Relaxed structures: Zr2Pd2Cu2GaAl

One point defect at a time was put into Zr2Pd2Cu2GaAl: Ga-on-Al antisite; Cu vacancy; Pd-on-Cu antisite. The perfect cell has 32 atoms. Its lattice was held, and the atoms relaxed.

Zr2Pd2Cu2GaAl (P-4m2), relaxed in r2SCAN+D3(BJ):
{"group": "P-4m2", "cell": {"a": 4.429, "c": 6.315}, "sites": [["Al", "1d", 0, 0, 0.5], ["Cu", "2g", 0, 0.5, 0.7478], ["Ga", "1b", 0.5, 0.5, 0], ["Pd", "2g", 0, 0.5, 0.2539], ["Zr", "1a", 0, 0, 0], ["Zr", "1c", 0.5, 0.5, 0.5]]}

A neutral Ga-on-Al antisite in Zr2Pd2Cu2GaAl (P-4m2), 32-atom cell, relaxed in r2SCAN:
{"group": "I-4m2", "cell": {"a": 8.909, "c": 12.703}, "sites": [["Al", "2c", 0, 0.5, 0.25], ["Al", "4e", 0, 0, 0.2498], ["Cu", "8i", 0, 0.2467, 0.8757], ["Cu", "8i", 0, 0.2521, 0.3726], ["Ga", "2d", 0, 0.5, 0.75], ["Ga", "8g", 0.2496, 0.2496, 0], ["Pd", "8i", 0, 0.2463, 0.6251], ["Pd", "8i", 0, 0.2516, 0.128], ["Zr", "2a", 0, 0, 0], ["Zr", "2b", 0, 0, 0.5], ["Zr", "4f", 0, 0.5, 0.5015], ["Zr", "8h", 0.248, 0.252, 0.75]]}

A neutral Ga-on-Al antisite in Zr2Pd2Cu2GaAl (P-4m2), 32-atom cell, relaxed in PBEsol:
{"group": "I-4m2", "cell": {"a": 8.855, "c": 12.631}, "sites": [["Al", "2c", 0, 0.5, 0.25], ["Al", "4e", 0, 0, 0.2498], ["Cu", "8i", 0, 0.247, 0.8757], ["Cu", "8i", 0, 0.252, 0.3728], ["Ga", "2d", 0, 0.5, 0.75], ["Ga", "8g", 0.2497, 0.2497, 0], ["Pd", "8i", 0, 0.2467, 0.625], ["Pd", "8i", 0, 0.2514, 0.1276], ["Zr", "2a", 0, 0, 0], ["Zr", "2b", 0, 0, 0.5], ["Zr", "4f", 0, 0.5, 0.5015], ["Zr", "8h", 0.2481, 0.2519, 0.75]]}

A neutral Ga-on-Al antisite in Zr2Pd2Cu2GaAl (P-4m2), 32-atom cell, relaxed in r2SCAN+D3(BJ):
{"group": "I-4m2", "cell": {"a": 8.857, "c": 12.629}, "sites": [["Al", "2b", 0, 0, 0.5], ["Al", "4f", 0, 0.5, 0.0002], ["Cu", "8i", 0, 0.248, 0.6227], ["Cu", "8i", 0, 0.2531, 0.1257], ["Ga", "2a", 0, 0, 0], ["Ga", "8h", 0.2496, 0.2504, 0.25], ["Pd", "8i", 0, 0.2485, 0.3779], ["Pd", "8i", 0, 0.2536, 0.875], ["Zr", "2c", 0, 0.5, 0.25], ["Zr", "2d", 0, 0.5, 0.75], ["Zr", "4e", 0, 0, 0.2485], ["Zr", "8g", 0.2481, 0.2481, 0]]}

A neutral Cu vacancy in Zr2Pd2Cu2GaAl (P-4m2), 32-atom cell, relaxed in r2SCAN:
{"group": "Imm2", "cell": {"a": 8.909, "b": 8.909, "c": 12.703}, "sites": [["Al", "4c", 0.2459, 0.5, 0.9978], ["Al", "4c", 0.2482, 0.5, 0.4994], ["Cu", "2a", 0, 0, 0.122], ["Cu", "2b", 0, 0.5, 0.1305], ["Cu", "2b", 0, 0.5, 0.6202], ["Cu", "8e", 0.2428, 0.2551, 0.3764], ["Ga", "4d", 0, 0.251, 0.251], ["Ga", "4d", 0, 0.252, 0.7507], ["Pd", "2a", 0, 0, 0.3778], ["Pd", "2a", 0, 0, 0.8777], ["Pd", "2b", 0, 0.5, 0.3777], ["Pd", "2b", 0, 0.5, 0.8745], ["Pd", "8e", 0.2478, 0.2501, 0.1228], ["Zr", "4c", 0.2388, 0, 0.7452], ["Zr", "4c", 0.2497, 0, 0.2501], ["Zr", "4d", 0, 0.2401, 0.5065], ["Zr", "4d", 0, 0.2514, 0.9986]]}

A neutral Cu vacancy in Zr2Pd2Cu2GaAl (P-4m2), 32-atom cell, relaxed in PBEsol:
{"group": "Imm2", "cell": {"a": 8.855, "b": 8.855, "c": 12.631}, "sites": [["Al", "4c", 0.2466, 0, 0.9983], ["Al", "4c", 0.2478, 0, 0.4993], ["Cu", "2a", 0, 0, 0.1314], ["Cu", "2a", 0, 0, 0.6207], ["Cu", "2b", 0, 0.5, 0.1218], ["Cu", "8e", 0.2425, 0.2446, 0.3761], ["Ga", "4d", 0, 0.2488, 0.7503], ["Ga", "4d", 0, 0.2489, 0.2511], ["Pd", "2a", 0, 0, 0.3769], ["Pd", "2a", 0, 0, 0.874], ["Pd", "2b", 0, 0.5, 0.3771], ["Pd", "2b", 0, 0.5, 0.8785], ["Pd", "8e", 0.2471, 0.2507, 0.1231], ["Zr", "4c", 0.2379, 0.5, 0.7449], ["Zr", "4c", 0.2496, 0.5, 0.2503], ["Zr", "4d", 0, 0.248, 0.9985], ["Zr", "4d", 0, 0.2601, 0.5068]]}

A neutral Cu vacancy in Zr2Pd2Cu2GaAl (P-4m2), 32-atom cell, relaxed in r2SCAN+D3(BJ):
{"group": "Imm2", "cell": {"a": 8.857, "b": 8.857, "c": 12.629}, "sites": [["Al", "4c", 0.2461, 0.5, 0.998], ["Al", "4c", 0.248, 0.5, 0.4994], ["Cu", "2a", 0, 0, 0.1221], ["Cu", "2b", 0, 0.5, 0.1309], ["Cu", "2b", 0, 0.5, 0.6202], ["Cu", "8e", 0.2427, 0.2552, 0.3762], ["Ga", "4d", 0, 0.2511, 0.2511], ["Ga", "4d", 0, 0.2517, 0.7505], ["Pd", "2a", 0, 0, 0.3776], ["Pd", "2a", 0, 0, 0.878], ["Pd", "2b", 0, 0.5, 0.3774], ["Pd", "2b", 0, 0.5, 0.8744], ["Pd", "8e", 0.2477, 0.2499, 0.1229], ["Zr", "4c", 0.2382, 0, 0.745], ["Zr", "4c", 0.2496, 0, 0.2501], ["Zr", "4d", 0, 0.2398, 0.5067], ["Zr", "4d", 0, 0.2516, 0.9986]]}

A neutral Pd-on-Cu antisite in Zr2Pd2Cu2GaAl (P-4m2), 32-atom cell, relaxed in r2SCAN:
32
Lattice="0 8.9089 0 -8.9089 0 0 4.4544 4.4544 6.3514" pbc="T T T"
Zr -4.454 0.024 0.018
Zr -4.454 4.43 0.018
Ga -6.717 6.682 0.024
Ga -2.192 6.682 0.024
Pd -4.454 2.227 1.615
Pd 0 2.227 1.603
Cu -6.697 4.482 1.602
Cu -2.211 4.482 1.602
Pd -4.454 6.682 1.607
Pd 0 6.682 1.633
Cu -6.697 8.882 1.602
Cu -2.211 8.882 1.602
Zr -6.662 2.227 3.147
Zr -2.247 2.227 3.147
Al -4.454 4.458 3.179
Al 0 4.473 3.158
Zr -6.668 6.682 3.192
Zr -2.241 6.682 3.192
Al -4.454 8.906 3.179
Al 0 8.891 3.158
Pd -2.222 4.44 4.737
Pd 2.222 4.44 4.737
Cu 0 6.682 4.72
Pd -2.222 8.923 4.737
Pd 2.222 8.923 4.737
Pd 0 11.136 4.745
Cu -4.454 6.682 4.768
Cu -4.454 11.136 4.753
Zr -4.454 4.457 6.345
Ga -2.225 6.682 6.347
Ga 2.225 6.682 6.347
Zr -4.454 8.907 6.345

A neutral Pd-on-Cu antisite in Zr2Pd2Cu2GaAl (P-4m2), 32-atom cell, relaxed in PBEsol:
32
Lattice="0 8.8551 0 -8.8551 0 0 4.4275 4.4275 6.3156" pbc="T T T"
Zr -4.428 0.025 0.019
Zr -4.428 4.403 0.019
Ga -6.674 6.641 0.023
Ga -2.181 6.641 0.023
Pd -4.428 2.214 1.601
Pd 0 2.214 1.595
Cu -6.658 4.456 1.59
Cu -2.197 4.456 1.59
Pd -4.428 6.641 1.592
Pd 0 6.641 1.619
Cu -6.658 8.827 1.59
Cu -2.197 8.827 1.59
Zr -6.62 2.214 3.128
Zr -2.235 2.214 3.128
Al 0 4.445 3.141
Al 0 8.838 3.141
Al -4.428 4.432 3.162
Zr -6.627 6.641 3.176
Zr -2.228 6.641 3.176
Al -4.428 8.851 3.162
Pd -2.204 4.409 4.715
Pd 2.204 4.409 4.715
Cu -4.428 6.641 4.743
Cu 0 6.641 4.697
Pd -2.204 8.873 4.715
Pd 2.204 8.873 4.715
Cu -4.428 11.069 4.73
Pd 0 11.069 4.719
Zr -4.428 4.431 6.308
Ga -2.212 6.641 6.31
Ga 2.212 6.641 6.31
Zr -4.428 8.852 6.308

A neutral Pd-on-Cu antisite in Zr2Pd2Cu2GaAl (P-4m2), 32-atom cell, relaxed in r2SCAN+D3(BJ):
32
Lattice="0 8.8575 0 -8.8575 0 0 4.4287 4.4287 6.3147" pbc="T T T"
Zr -4.429 0.026 0.019
Zr -4.429 4.403 0.019
Ga -6.678 6.643 0.025
Ga -2.179 6.643 0.025
Pd -4.429 2.214 1.604
Pd 0 2.214 1.594
Cu -6.659 4.456 1.592
Cu -2.198 4.456 1.592
Pd -4.429 6.643 1.595
Pd 0 6.643 1.621
Cu -6.659 8.83 1.592
Cu -2.198 8.83 1.592
Zr -6.622 2.214 3.128
Zr -2.236 2.214 3.128
Al 0 4.448 3.139
Al 0 8.838 3.139
Al -4.429 4.432 3.161
Zr -6.629 6.643 3.174
Zr -2.229 6.643 3.174
Al -4.429 8.854 3.161
Pd -2.208 4.413 4.712
Pd 2.208 4.413 4.712
Cu -4.429 6.643 4.741
Cu 0 6.643 4.694
Pd -2.208 8.873 4.712
Pd 2.208 8.873 4.712
Cu -4.429 11.072 4.728
Pd 0 11.072 4.718
Zr -4.429 4.432 6.308
Ga -2.213 6.643 6.31
Ga 2.213 6.643 6.31
Zr -4.429 8.855 6.308
